Relaxed structures: NbWSe4

The amount of Bi in a sheet of NbWSe4 was varied, by putting it in place of one Nb atom in cells of 36 and 24 atoms. In each cell the atoms and the in-plane lattice relaxed.

Bi substituting for Nb in a sheet of NbWSe4, 16.7% Bi, relaxed in r2SCAN (VASP):
36
Lattice="-5.9875 10.2783 0 -5.9875 -10.2783 0 0 0 16.4267" pbc="T T F"
Se -7.894 -3.489 6.508
Se -4.961 -1.828 6.541
Se -7.801 -0.197 6.528
Se -2.078 -0.009 6.513
Se -2.078 3.435 6.513
Se -7.801 3.623 6.528
Se -4.961 5.254 6.541
Se -7.894 6.916 6.508
Se -5.315 -8.565 6.558
Se -4.998 -5.214 6.601
Se -10.986 -1.638 6.601
Se -5.079 1.713 6.622
W -6.195 -6.818 8.213
Nb -8.978 -5.112 8.213
Nb -2.907 -4.99 8.213
W -5.971 -3.471 8.213
Nb -8.894 -1.862 8.213
Nb -2.99 -1.741 8.213
W -5.887 -0.156 8.213
W -0.208 -0.034 8.213
Bi -8.999 1.713 8.213
Nb -2.988 1.713 8.213
W -5.887 3.582 8.213
W -5.971 6.897 8.213
Se -4.998 -5.214 9.826
Se -10.986 -1.638 9.826
Se -5.079 1.713 9.804
Se -5.315 -8.565 9.868
Se -7.894 -3.489 9.918
Se -4.961 -1.828 9.885
Se -7.801 -0.197 9.898
Se -2.078 -0.009 9.913
Se -2.078 3.435 9.913
Se -7.801 3.623 9.898
Se -4.961 5.254 9.885
Se -7.894 6.916 9.918

Bi substituting for Nb in a sheet of NbWSe4, 16.7% Bi, relaxed in PBEsol (GPAW):
36
Lattice="-5.8731 10.0941 0 -5.8731 -10.0941 0 0 0 16.4267" pbc="T T F"
Se -7.748 -3.437 6.493
Se -4.866 -1.792 6.513
Se -7.652 -0.206 6.522
Se -2.041 -0.007 6.492
Se -2.041 3.372 6.492
Se -7.652 3.57 6.522
Se -4.866 5.157 6.513
Se -7.748 6.802 6.493
Se -5.219 -8.412 6.562
Se -4.897 -5.113 6.58
Se -10.77 -1.616 6.58
Se -4.976 1.682 6.597
W -6.073 -6.668 8.213
Nb -2.864 -4.888 8.213
W -5.851 -3.404 8.213
Nb -8.737 -1.842 8.213
Nb -2.949 -1.694 8.213
W -5.75 -0.143 8.213
W -0.2 -0.062 8.213
Bi -8.82 1.682 8.213
Nb -2.946 1.682 8.213
W -5.75 3.507 8.213
Nb -2.949 5.059 8.213
W -5.851 6.769 8.213
Se -4.897 -5.113 9.846
Se -10.77 -1.616 9.846
Se -4.976 1.682 9.829
Se -5.219 -8.412 9.864
Se -7.748 -3.437 9.933
Se -4.866 -1.792 9.913
Se -7.652 -0.206 9.904
Se -2.041 -0.007 9.934
Se -2.041 3.372 9.934
Se -7.652 3.57 9.904
Se -4.866 5.157 9.913
Se -7.748 6.802 9.933

Bi substituting for Nb in a sheet of NbWSe4, 25% Bi, relaxed in r2SCAN (VASP):
24
Lattice="6.0483 -6.8794 0 6.0483 6.8794 0 0 0 16.4267" pbc="T T F"
Se 3.965 -3.475 6.483
Se 4.268 -0.165 6.524
Se 10.013 0.035 6.483
Se 4.268 3.605 6.524
Se 6.749 -5.16 6.552
Se 7.081 -1.875 6.592
Se 7.01 1.72 6.599
Se 7.081 5.315 6.592
W 5.844 -3.463 8.213
Nb 3.106 -1.82 8.213
Nb 9.154 -1.62 8.213
W 6.158 -0.133 8.213
W 11.892 0.023 8.213
Bi 3.025 1.72 8.213
Nb 9.028 1.72 8.213
W 6.158 3.573 8.213
Se 7.081 -1.875 9.834
Se 7.01 1.72 9.827
Se 7.081 5.315 9.834
Se 6.749 -5.16 9.874
Se 3.965 -3.475 9.943
Se 4.268 -0.165 9.902
Se 10.013 0.035 9.943
Se 4.268 3.605 9.902

Bi substituting for Nb in a sheet of NbWSe4, 25% Bi, relaxed in PBEsol (GPAW):
24
Lattice="5.9606 -6.7579 0 5.9606 6.7579 0 0 0 16.4267" pbc="T T F"
Se 6.642 -5.068 6.55
Se 3.91 -3.412 6.467
Se 4.199 -0.167 6.524
Se 9.871 0.033 6.467
Se 4.199 3.546 6.524
Se 6.982 -1.832 6.577
Se 6.923 1.689 6.586
Se 6.982 5.21 6.577
W 5.765 -3.379 8.213
Nb 3.045 -1.792 8.213
Nb 9.005 -1.587 8.213
W 6.078 -0.107 8.213
W 11.726 0 8.213
Bi 2.967 1.689 8.213
Nb 8.91 1.689 8.213
W 6.078 3.486 8.213
Se 6.982 -1.832 9.849
Se 6.923 1.689 9.84
Se 6.982 5.21 9.849
Se 6.642 -5.068 9.877
Se 4.199 -0.167 9.902
Se 4.199 3.546 9.902
Se 3.91 -3.412 9.959
Se 9.871 0.033 9.959
